Crystal record: MgLaPd2Ge (I-4m2)

This crystal was modelled from MgLaPd2Ga (I-4m2) by replacing Ga by Ge.

We optimised the atoms and lattice with plane-wave r2SCAN in our DFT code, keeping the symmetry. For comparison we relaxed it with the hybrid HSE06 (our DFT code).

Computing times, on virtual CPUs of a shared AMD EPYC server
Method | k-points | One run
r2SCAN (our DFT code) | 9×9×9 | 55 s on 1 CPU
TM (VASP) | 9×9×9 | not given
MS2 (VASP) | 9×9×9 | not given
HSE06 (our DFT code) | 7×7×7 | 65 s on 4 CPUs
One run is the wall time to compute the 5-atom cell from scratch, at fixed geometry with those k-points, plus any analysis of its bands, orbitals and charges, which differs between methods.

The plasma energy is the unscreened one, from the bands' slopes on the Fermi surface, which was sampled on a fine grid of its own, and not on the k-mesh. It is not the plasmon's energy, which is shifted by transitions between bands. Among metals that have been measured, Drude fits to optical data mostly come within 10% of such values for simple and noble metals. They are up to about 40% lower for transition metals and their compounds, and lower still for strongly correlated ones. The mean over directions is a root mean square, and can be far from the value in any one direction: here the values in the basal plane and along c differ by a factor of up to 1.6. The resistivity is only the part that phonons cause in a perfect, ordered crystal, by the Boltzmann equation with harmonic phonons and no thermal expansion. In tests, half of 74 compounds measured 1.1 to 2 times r2SCAN's value, or 1.2 to 2.1 times PBEsol's, in part from their defects. A quarter measured more, carbides often several times as much, and a few about a third less than was computed. With a mean free path under about 3 nm a real metal's resistivity begins to saturate. That is left out, and may be why PBEsol puts titanium's and vanadium's about 25% high. Vanadium's is 60% high in r2SCAN, which makes its coupling too strong. The mean over directions is the inverse of the mean conductivity, and is near a polycrystal's value. HSE06 tends to make a metal's bands too wide and its moments too large, so a GGA is often nearer to measurement.

The crystal is tetragonal (I-4m2). Its primitive cell in POSCAR format:
MgLaPd2Ge
1.0
-4.2621 0 0
0 4.2621 0
2.131 -2.131 -5.6079
Mg Ge Pd La
1 1 2 1
Direct
0.25 0.75 0.5
0.75 0.25 0.5
0.6195 0.6195 0.239
0.3805 0.3805 0.761
0 0 0

Formation energy (eV/atom): r2SCAN gives −0.732, HSE06 gives −0.824
Volume per atom (Å³): r2SCAN gives 20.37, HSE06 gives 20.42
Resistivity from phonons at 300 K (mean over directions), in μΩ cm: r2SCAN gives 65.9
Drude plasma energy (mean over directions), in eV: r2SCAN gives 4.20

It has no band gap in r2SCAN. It has none in HSE06 either.

At 0 K, r2SCAN finds no imaginary vibration in a supercell of 135 atoms.